Relaxed structures: Sc3Zr

In Sc3Zr, every Sc atom was replaced by Ti, Y or Hf. Each began in the structure of Sc3Zr, and the atoms and the lattice relaxed within its symmetry.

Sc3Zr (Pmm2), relaxed in PBEsol (our DFT code):
{"group": "Pmm2", "cell": {"a": 3.234, "b": 5.056, "c": 5.657}, "sites": [["Sc", "1a", 0, 0, 0.9998], ["Sc", "1b", 0, 0.5, 0.3322], ["Sc", "1c", 0.5, 0, 0.5112], ["Zr", "1d", 0.5, 0.5, 0.8377]]}

Sc3Zr (Pmm2), relaxed in SOGGA (VASP):
{"group": "Pmm2", "cell": {"a": 3.233, "b": 5.06, "c": 5.656}, "sites": [["Sc", "1a", 0, 0, 0.9999], ["Sc", "1b", 0, 0.5, 0.3322], ["Sc", "1c", 0.5, 0, 0.5111], ["Zr", "1d", 0.5, 0.5, 0.8377]]}

Sc3Zr (Pmm2), relaxed in optB88-vdW (VASP):
{"group": "Pmm2", "cell": {"a": 3.253, "b": 5.078, "c": 5.689}, "sites": [["Sc", "1a", 0, 0, 0.0002], ["Sc", "1b", 0, 0.5, 0.3322], ["Sc", "1c", 0.5, 0, 0.5108], ["Zr", "1d", 0.5, 0.5, 0.8377]]}

Ti3Zr (Pmm2), relaxed in r2SCAN (our DFT code):
{"group": "Pmm2", "cell": {"a": 3.037, "b": 4.764, "c": 5.223}, "sites": [["Ti", "1a", 0, 0, 0.0115], ["Ti", "1b", 0, 0.5, 0.3371], ["Ti", "1c", 0.5, 0, 0.4915], ["Zr", "1d", 0.5, 0.5, 0.8408]]}

Ti3Zr (Pmm2), relaxed in PBEsol (our DFT code):
{"group": "Pmm2", "cell": {"a": 2.999, "b": 4.719, "c": 5.146}, "sites": [["Ti", "1a", 0, 0, 0.0107], ["Ti", "1b", 0, 0.5, 0.3381], ["Ti", "1c", 0.5, 0, 0.4909], ["Zr", "1d", 0.5, 0.5, 0.8412]]}

Ti3Zr (Pmm2), relaxed in optB88-vdW (VASP):
{"group": "Pmm2", "cell": {"a": 3.021, "b": 4.749, "c": 5.188}, "sites": [["Ti", "1a", 0, 0, 0.0118], ["Ti", "1b", 0, 0.5, 0.3378], ["Ti", "1c", 0.5, 0, 0.4908], ["Zr", "1d", 0.5, 0.5, 0.8405]]}

Y3Zr (Pmm2), relaxed in r2SCAN (our DFT code):
{"group": "Pmm2", "cell": {"a": 3.541, "b": 5.493, "c": 6.211}, "sites": [["Y", "1a", 0, 0, 0.9963], ["Y", "1b", 0, 0.5, 0.3323], ["Y", "1c", 0.5, 0, 0.5186], ["Zr", "1d", 0.5, 0.5, 0.8338]]}

Y3Zr (Pmm2), relaxed in PBEsol (our DFT code):
{"group": "Pmm2", "cell": {"a": 3.459, "b": 5.417, "c": 6.076}, "sites": [["Y", "1a", 0, 0, 0.9966], ["Y", "1b", 0, 0.5, 0.332], ["Y", "1c", 0.5, 0, 0.5182], ["Zr", "1d", 0.5, 0.5, 0.8341]]}

Y3Zr (Pmm2), relaxed in optB88-vdW (VASP):
{"group": "Pmm2", "cell": {"a": 3.487, "b": 5.454, "c": 6.122}, "sites": [["Y", "1a", 0, 0, 0.9968], ["Y", "1b", 0, 0.5, 0.3319], ["Y", "1c", 0.5, 0, 0.5178], ["Zr", "1d", 0.5, 0.5, 0.8344]]}

Hf3Zr (Pmm2), relaxed in r2SCAN (our DFT code):
{"group": "Pmm2", "cell": {"a": 3.21, "b": 5.073, "c": 5.559}, "sites": [["Hf", "1a", 0, 0, 0.0046], ["Hf", "1b", 0, 0.5, 0.3376], ["Hf", "1c", 0.5, 0, 0.5016], ["Zr", "1d", 0.5, 0.5, 0.8371]]}

Hf3Zr (Pmm2), relaxed in SOGGA (VASP):
{"group": "Pmm2", "cell": {"a": 3.165, "b": 5.012, "c": 5.47}, "sites": [["Hf", "1a", 0, 0, 0.004], ["Hf", "1b", 0, 0.5, 0.338], ["Hf", "1c", 0.5, 0, 0.5012], ["Zr", "1d", 0.5, 0.5, 0.8377]]}

Hf3Zr (Pmm2), relaxed in optB88-vdW (VASP):
{"group": "Pmm2", "cell": {"a": 3.197, "b": 5.059, "c": 5.527}, "sites": [["Hf", "1a", 0, 0, 0.0038], ["Hf", "1b", 0, 0.5, 0.3383], ["Hf", "1c", 0.5, 0, 0.5013], ["Zr", "1d", 0.5, 0.5, 0.8375]]}

Hf3Zr (Pmm2), held on the lattice of Sc3Zr, relaxed in r2SCAN (our DFT code):
{"group": "Pmm2", "cell": {"a": 3.291, "b": 5.137, "c": 5.746}, "sites": [["Hf", "1a", 0, 0, 0.0064], ["Hf", "1b", 0, 0.5, 0.3362], ["Hf", "1c", 0.5, 0, 0.5027], ["Zr", "1d", 0.5, 0.5, 0.8356]]}

Hf3Zr (Pmm2), held on the lattice of Sc3Zr, relaxed in PBEsol (our DFT code):
{"group": "Pmm2", "cell": {"a": 3.234, "b": 5.056, "c": 5.657}, "sites": [["Hf", "1a", 0, 0, 0.0059], ["Hf", "1b", 0, 0.5, 0.3366], ["Hf", "1c", 0.5, 0, 0.5028], ["Zr", "1d", 0.5, 0.5, 0.8357]]}

Hf3Zr (Pmm2), held on the lattice of Sc3Zr, relaxed in optB88-vdW (VASP):
{"group": "Pmm2", "cell": {"a": 3.253, "b": 5.078, "c": 5.689}, "sites": [["Hf", "1a", 0, 0, 0.0058], ["Hf", "1b", 0, 0.5, 0.3368], ["Hf", "1c", 0.5, 0, 0.5025], ["Zr", "1d", 0.5, 0.5, 0.8358]]}
